Relaxed structures: Cs2ThI6

Films of Cs2ThI6 with (111) faces were cut to different thicknesses. Each has the bulk's composition, and bare surfaces. Indices refer to the conventional cell of the ordered crystal (Fm-3m). The in-plane lattice was held at the bulk's, and all atoms relaxed.

The (111) surface of Cs2ThI6 (Fm-3m), 6.9 Å film, relaxed in HSE06 (VASP):
9
Lattice="8.6923 0 0 -4.3462 7.5278 0 0 0 16.5095" pbc="T T F"
I 4.346 0.005 6.484
I 2.177 3.762 6.484
I 6.515 3.762 6.484
Cs 0 0 6.934
Th 4.346 2.509 8.255
Cs 0 5.019 9.575
I 2.177 1.257 10.025
I 6.515 1.257 10.025
I 4.346 5.014 10.025

The (111) surface of Cs2ThI6 (Fm-3m), 6.9 Å film, relaxed in PBEsol (VASP):
9
Lattice="8.4089 0 0 -4.2044 7.2823 0 0 0 16.5095" pbc="T T F"
I -2.056 3.668 6.489
I 2.056 3.668 6.489
I 0 7.229 6.489
Cs 0 0 6.933
Th 4.204 2.427 8.255
Cs 0 4.855 9.576
I 2.056 1.187 10.02
I 6.353 1.187 10.02
I 4.204 4.908 10.02

The (111) surface of Cs2ThI6 (Fm-3m), 6.9 Å film, relaxed in r2SCAN (VASP):
9
Lattice="8.6068 0 0 -4.3034 7.4537 0 0 0 16.5095" pbc="T T F"
I -2.131 3.739 6.474
I 2.131 3.739 6.474
I 0 7.43 6.474
Cs 0 0 6.894
Th 4.303 2.485 8.255
Cs 0 4.969 9.616
I 2.131 1.23 10.035
I 6.476 1.23 10.035
I 4.303 4.993 10.035

The (111) surface of Cs2ThI6 (Fm-3m), 13.7 Å film, relaxed in HSE06 (VASP):
18
Lattice="8.6923 0 0 -4.3462 7.5278 0 0 0 23.3759" pbc="T T F"
I -2.148 3.778 6.391
I 2.148 3.778 6.391
I 0 7.499 6.391
Cs 0 0 6.845
Th 4.346 2.509 8.079
I 2.206 1.274 9.921
I 6.486 1.274 9.921
Cs 0 5.019 9.885
I 4.346 4.98 9.921
I 0 2.548 13.454
Cs 4.346 2.509 13.491
I -2.14 6.254 13.454
I 2.14 6.254 13.454
Th 0 5.019 15.297
Cs 0 0 16.53
I 4.346 0.029 16.985
I 2.198 3.749 16.985
I 6.494 3.749 16.985

The (111) surface of Cs2ThI6 (Fm-3m), 13.7 Å film, relaxed in PBEsol (VASP):
18
Lattice="8.4089 0 0 -4.2044 7.2823 0 0 0 23.3759" pbc="T T F"
I -2.027 3.684 6.505
I 2.027 3.684 6.505
I 0 7.196 6.505
Cs 0 0 6.945
Th 4.204 2.427 8.192
Cs 0 4.855 9.943
I 2.082 1.202 10.02
I 6.327 1.202 10.02
I 4.204 4.878 10.02
I 0 2.404 13.356
Cs 4.204 2.427 13.433
I -2.122 6.08 13.356
I 2.122 6.08 13.356
Th 0 4.855 15.184
Cs 0 0 16.431
I 4.204 0.087 16.871
I 2.177 3.598 16.871
I 6.232 3.598 16.871

The (111) surface of Cs2ThI6 (Fm-3m), 13.7 Å film, relaxed in r2SCAN (VASP):
18
Lattice="8.6068 0 0 -4.3034 7.4537 0 0 0 23.3759" pbc="T T F"
I -2.105 3.754 6.405
I 2.105 3.754 6.405
I 0 7.399 6.405
Cs 0 0 6.826
Th 4.303 2.485 8.111
Cs 0 4.969 9.912
I 2.157 1.245 9.954
I 6.45 1.245 9.954
I 4.303 4.963 9.954
I 0 2.49 13.422
I -2.147 6.208 13.422
I 2.147 6.208 13.422
Cs 4.303 2.485 13.464
Th 0 4.969 15.265
Cs 0 0 16.55
I 4.303 0.054 16.971
I 2.199 3.7 16.971
I 6.408 3.7 16.971

The (111) surface of Cs2ThI6 (Fm-3m), 20.6 Å film, relaxed in HSE06 (VASP):
27
Lattice="8.6923 0 0 -4.3462 7.5278 0 0 0 30.2423" pbc="T T F"
I -2.148 3.778 6.297
I 2.148 3.778 6.297
I 0 7.499 6.297
Cs 0 0 6.75
Th 4.346 2.509 7.984
I 2.208 1.275 9.827
I 6.485 1.275 9.827
Cs 0 5.019 9.8
I 4.346 4.979 9.827
I 0 2.518 13.356
Cs 4.346 2.509 13.366
I -2.166 6.269 13.356
I 2.166 6.269 13.356
Th 0 5.019 15.121
Cs 0 0 16.877
I -2.166 3.768 16.887
I 2.166 3.768 16.887
I 0 7.519 16.887
I 2.139 1.235 20.415
I 6.554 1.235 20.415
Cs 0 5.019 20.443
I 4.346 5.058 20.415
Th 0 0 22.258
Cs 4.346 2.509 23.492
I 0 2.538 23.946
I -2.148 6.259 23.946
I 2.148 6.259 23.946

The (111) surface of Cs2ThI6 (Fm-3m), 20.6 Å film, relaxed in PBEsol (VASP):
27
Lattice="8.4089 0 0 -4.2044 7.2823 0 0 0 30.2423" pbc="T T F"
I -2.027 3.685 6.503
I 2.027 3.685 6.503
I 0 7.195 6.503
Cs 0 0 6.946
Th 4.204 2.427 8.189
Cs 0 4.855 9.948
I 2.083 1.203 10.018
I 6.326 1.203 10.018
I 4.204 4.877 10.018
I 0 2.374 13.366
Cs 4.204 2.427 13.416
I -2.149 6.095 13.366
I 2.149 6.095 13.366
Th 0 4.855 15.121
Cs 0 0 16.826
I 4.204 0.054 16.876
I 2.149 3.614 16.876
I 6.26 3.614 16.876
I 2.122 1.225 20.224
I 6.287 1.225 20.224
I 4.204 4.833 20.224
Cs 0 4.855 20.295
Th 0 0 22.054
Cs 4.204 2.427 23.296
I 0 2.515 23.739
I -2.027 6.025 23.739
I 2.027 6.025 23.739

The (111) surface of Cs2ThI6 (Fm-3m), 20.6 Å film, relaxed in r2SCAN (VASP):
27
Lattice="8.6068 0 0 -4.3034 7.4537 0 0 0 30.2423" pbc="T T F"
I -2.105 3.754 6.312
I 2.105 3.754 6.312
I 0 7.399 6.312
Cs 0 0 6.731
Th 4.303 2.485 8.017
Cs 0 4.969 9.824
I 2.157 1.245 9.86
I 6.45 1.245 9.86
I 4.303 4.963 9.86
I 0 2.463 13.347
I -2.17 6.222 13.347
I 2.17 6.222 13.347
Cs 4.303 2.485 13.362
Th 0 4.969 15.121
Cs 0 0 16.88
I 4.303 0.021 16.896
I 2.17 3.716 16.896
I 6.437 3.716 16.896
I 2.147 1.239 20.382
I 6.46 1.239 20.382
Cs 0 4.969 20.418
I 4.303 4.975 20.382
Th 0 0 22.226
Cs 4.303 2.485 23.512
I 0 2.539 23.931
I -2.105 6.184 23.931
I 2.105 6.184 23.931
